Computed properties of Si2CP4 (Aea2)

This crystal was derived from Si2CN4 (Aea2) by replacing N by P.

Method
HSE06: hybrid DFT (VASP), gave the structure
r2SCAN: meta-GGA DFT (VASP), relaxed for itself
PET-OMat-S: machine-learned potential, relaxed for itself

Computing times, on virtual CPUs of a shared Intel Xeon server
Method | k-points | One run
HSE06 (VASP) | 3×3×3 | 8.5 min on 16 CPUs
r2SCAN (VASP) | 5×6×6 | 3.2 min on 4 CPUs
rMS-RPBEl (VASP) | 5×6×6 | 5.5 min on 2 CPUs
HSEsol (VASP) | 3×3×3 | 4.8 min on 16 CPUs
PET-OMat-S | n/a | under 1 s on 1 CPU
One run is the wall time to compute the 14-atom cell from scratch, at fixed geometry with those k-points, plus any analysis of its bands, orbitals and charges, which differs between methods. Semilocal runs correct the energies, forces and stresses of HSE06 (VASP) for a coarse k-mesh, and a single run's time leaves them out.

An atom moved by 1.1 Å as the cell relaxed, so its bonds may not be those that it was built with. The formation energy's elemental references include diamond-cubic C and orthorhombic P. The HSE06 k-mesh is coarse, which can put its gap about 0.05 eV off.

Structure
The crystal is orthorhombic (Aea2). Its primitive cell in POSCAR format:
Si2CP4
1.0
6.2905 0 0
0 7.8773 2.9365
0 -7.8773 2.9365
C P Si
2 8 4
Direct
0 0.0985 0.0985
0.5 0.5985 0.5985
0.8879 0.2358 0.053
0.1121 0.053 0.2358
0.6121 0.7358 0.553
0.3879 0.553 0.7358
0.0792 0.76 0.3939
0.9208 0.3939 0.76
0.4208 0.26 0.8939
0.5792 0.8939 0.26
0.0794 0.1575 0.7672
0.9206 0.7672 0.1575
0.4206 0.6575 0.2672
0.5794 0.2672 0.6575

Properties
Band gap (eV): HSE06 gives 0.51, r2SCAN gives 0.22
Formation energy (eV/atom): HSE06 gives 0.335, r2SCAN gives 0.290, PET-OMat-S gives 0.295
Volume per atom (Å³): HSE06 gives 20.79, r2SCAN gives 21.03, PET-OMat-S gives 20.76
Bulk modulus (GPa): PET-OMat-S gives 26

Stability
At 0 K, PET-OMat-S finds no imaginary vibration in a supercell of 28 atoms. In HSE06 it is unstable against its elements.